Relaxed structures: BaZn2Sb2

The outermost plane of Zn on both faces of a (100) film of BaZn2Sb2 was replaced by Cu, Cd or Hg. The film has 25 atoms in its cell. They relaxed, at the in-plane lattice that an earlier step gave it.

A (100) film of BaZn2Sb2, about 13 Å thick (on the ordered crystal's own axes), relaxed in PBEsol:
25
Lattice="5.0448 0 0 0 10.0398 0 0 0 23.0896" pbc="T T F"
Sb 2.522 5.03 6.315
Sb 0 1.201 6.581
Zn 0 3.882 6.604
Zn 2.522 0.09 6.682
Ba 0 7.529 6.741
Zn 2.522 6.09 8.82
Zn 0 0.009 9.009
Ba 2.522 2.563 9.054
Sb 2.522 8.748 9.086
Sb 0 5.03 9.158
Sb 0 1.191 11.545
Zn 0 3.831 11.545
Sb 2.522 5.072 11.545
Ba 0 7.623 11.545
Zn 2.522 9.997 11.545
Sb 0 5.03 13.932
Ba 2.522 2.563 14.036
Sb 2.522 8.748 14.003
Zn 0 0.009 14.081
Zn 2.522 6.09 14.269
Ba 0 7.529 16.348
Zn 2.522 0.09 16.408
Sb 0 1.201 16.509
Zn 0 3.882 16.486
Sb 2.522 5.03 16.774

A (100) film of BaZn2Sb2, about 13 Å thick (on the ordered crystal's own axes), relaxed in r2SCAN:
25
Lattice="5.0448 0 0 0 10.0398 0 0 0 23.0896" pbc="T T F"
Sb 2.522 5.04 6.169
Sb 0 1.206 6.488
Zn 0 3.887 6.494
Zn 2.522 0.08 6.579
Ba 0 7.523 6.591
Zn 2.522 6.078 8.72
Zn 0 0.014 8.947
Ba 2.522 2.566 8.989
Sb 2.522 8.757 9.013
Sb 0 5.027 9.115
Sb 0 1.198 11.545
Zn 0 3.858 11.545
Sb 2.522 5.085 11.545
Ba 0 7.616 11.545
Zn 2.522 9.943 11.545
Sb 0 5.027 13.974
Zn 0 0.014 14.142
Ba 2.522 2.566 14.1
Sb 2.522 8.757 14.077
Zn 2.522 6.078 14.37
Zn 2.522 0.08 16.51
Ba 0 7.523 16.498
Sb 0 1.206 16.601
Zn 0 3.887 16.595
Sb 2.522 5.04 16.921

A (100) film of BaZn2Sb2, about 13 Å thick (on the ordered crystal's own axes), with Cu for the outermost Zn, relaxed in PBEsol:
25
Lattice="5.0448 0 0 0 10.0398 0 0 0 23.4616" pbc="T T F"
Sb 2.522 4.912 6.726
Sb 0 1.182 6.818
Cu 0 3.792 7.035
Ba 0 7.571 6.998
Cu 2.522 0.266 7.065
Zn 2.522 6.17 9.124
Zn 0 0.044 9.222
Ba 2.522 2.481 9.223
Sb 0 5.014 9.316
Sb 2.522 8.791 9.279
Sb 0 1.181 11.731
Zn 0 3.781 11.731
Sb 2.522 5.03 11.731
Ba 0 7.592 11.731
Zn 2.522 10.028 11.731
Sb 0 5.014 14.146
Zn 0 0.044 14.24
Ba 2.522 2.481 14.238
Sb 2.522 8.791 14.183
Zn 2.522 6.17 14.338
Cu 2.522 0.266 16.397
Cu 0 3.792 16.427
Ba 0 7.571 16.464
Sb 0 1.182 16.644
Sb 2.522 4.912 16.735

A (100) film of BaZn2Sb2, about 13 Å thick (on the ordered crystal's own axes), with Cu for the outermost Zn, relaxed in r2SCAN:
25
Lattice="5.0448 0 0 0 10.0398 0 0 0 23.4616" pbc="T T F"
Sb 2.522 4.947 6.515
Sb 0 1.182 6.727
Ba 0 7.525 6.815
Cu 0 3.829 6.905
Cu 2.522 0.267 6.962
Zn 2.522 6.144 8.96
Zn 0 0.054 9.14
Ba 2.522 2.518 9.121
Sb 0 5.007 9.27
Sb 2.522 8.775 9.252
Sb 0 1.182 11.731
Zn 0 3.79 11.731
Sb 2.522 5.036 11.731
Ba 0 7.563 11.731
Zn 2.522 9.99 11.731
Sb 0 5.007 14.191
Sb 2.522 8.775 14.21
Zn 0 0.054 14.322
Ba 2.522 2.518 14.34
Zn 2.522 6.144 14.501
Cu 2.522 0.267 16.5
Cu 0 3.829 16.556
Ba 0 7.525 16.647
Sb 0 1.182 16.734
Sb 2.522 4.947 16.946

A (100) film of BaZn2Sb2, about 13 Å thick (on the ordered crystal's own axes), with Cd for the outermost Zn, relaxed in PBEsol:
25
Lattice="5.0448 0 0 0 10.0398 0 0 0 23.4616" pbc="T T F"
Sb 2.522 5.254 6.381
Cd 0 3.935 6.548
Cd 2.522 9.94 6.495
Sb 0 1.17 6.798
Ba 0 7.551 6.97
Zn 2.522 6.096 8.987
Ba 2.522 2.54 9.172
Zn 0 10.027 9.224
Sb 2.522 8.758 9.292
Sb 0 5.025 9.384
Sb 0 1.183 11.731
Zn 0 3.796 11.731
Sb 2.522 5.042 11.731
Ba 0 7.608 11.731
Zn 2.522 9.996 11.731
Sb 0 5.025 14.078
Sb 2.522 8.758 14.17
Zn 0 10.027 14.237
Ba 2.522 2.54 14.289
Zn 2.522 6.096 14.475
Ba 0 7.551 16.491
Sb 0 1.17 16.664
Cd 0 3.935 16.913
Cd 2.522 9.94 16.967
Sb 2.522 5.254 17.081

A (100) film of BaZn2Sb2, about 13 Å thick (on the ordered crystal's own axes), with Cd for the outermost Zn, relaxed in r2SCAN:
25
Lattice="5.0448 0 0 0 10.0398 0 0 0 23.4616" pbc="T T F"
Sb 2.522 5.272 6.206
Cd 2.522 9.961 6.35
Cd 0 3.942 6.375
Sb 0 1.181 6.708
Ba 0 7.557 6.829
Zn 2.522 6.082 8.856
Ba 2.522 2.53 9.11
Sb 2.522 8.758 9.236
Zn 0 10.022 9.165
Sb 0 5.015 9.351
Sb 0 1.18 11.731
Zn 0 3.813 11.731
Sb 2.522 5.031 11.731
Ba 0 7.593 11.731
Zn 2.522 9.96 11.731
Sb 0 5.015 14.11
Sb 2.522 8.758 14.226
Zn 0 10.022 14.297
Ba 2.522 2.53 14.352
Zn 2.522 6.082 14.606
Ba 0 7.557 16.633
Sb 0 1.181 16.753
Cd 0 3.942 17.087
Cd 2.522 9.961 17.112
Sb 2.522 5.272 17.255

A (100) film of BaZn2Sb2, about 13 Å thick (on the ordered crystal's own axes), with Hg for the outermost Zn, relaxed in PBEsol:
25
Lattice="5.0448 0 0 0 10.0398 0 0 0 23.4616" pbc="T T F"
Hg 2.522 9.698 6.166
Sb 2.522 5.244 6.502
Hg 0 3.92 6.606
Sb 0 1.169 6.797
Ba 0 7.615 6.878
Ba 2.522 2.512 9.026
Zn 2.522 6.193 9.046
Zn 0 0.063 9.178
Sb 2.522 8.82 9.313
Sb 0 5.054 9.423
Sb 0 1.165 11.731
Zn 0 3.735 11.731
Sb 2.522 5.032 11.731
Ba 0 7.638 11.731
Zn 2.522 9.99 11.731
Sb 0 5.054 14.039
Sb 2.522 8.82 14.148
Zn 0 0.063 14.284
Ba 2.522 2.512 14.435
Zn 2.522 6.193 14.416
Ba 0 7.615 16.583
Sb 0 1.169 16.664
Hg 0 3.92 16.856
Sb 2.522 5.244 16.96
Hg 2.522 9.698 17.296

A (100) film of BaZn2Sb2, about 13 Å thick (on the ordered crystal's own axes), with Hg for the outermost Zn, relaxed in r2SCAN:
25
Lattice="5.0448 0 0 0 10.0398 0 0 0 23.4616" pbc="T T F"
Hg 2.522 9.668 5.606
Sb 2.522 5.269 6.346
Hg 0 3.91 6.452
Ba 0 7.664 6.642
Sb 0 1.165 6.707
Ba 2.522 2.487 8.898
Zn 2.522 6.206 8.904
Zn 0 0.079 9.097
Sb 2.522 8.815 9.298
Sb 0 5.049 9.385
Sb 0 1.164 11.731
Zn 0 3.734 11.731
Sb 2.522 5.022 11.731
Ba 0 7.617 11.731
Zn 2.522 9.976 11.731
Sb 0 5.049 14.077
Sb 2.522 8.815 14.164
Zn 0 0.079 14.364
Ba 2.522 2.487 14.564
Zn 2.522 6.206 14.557
Sb 0 1.165 16.754
Ba 0 7.664 16.819
Hg 0 3.91 17.009
Sb 2.522 5.269 17.115
Hg 2.522 9.668 17.855
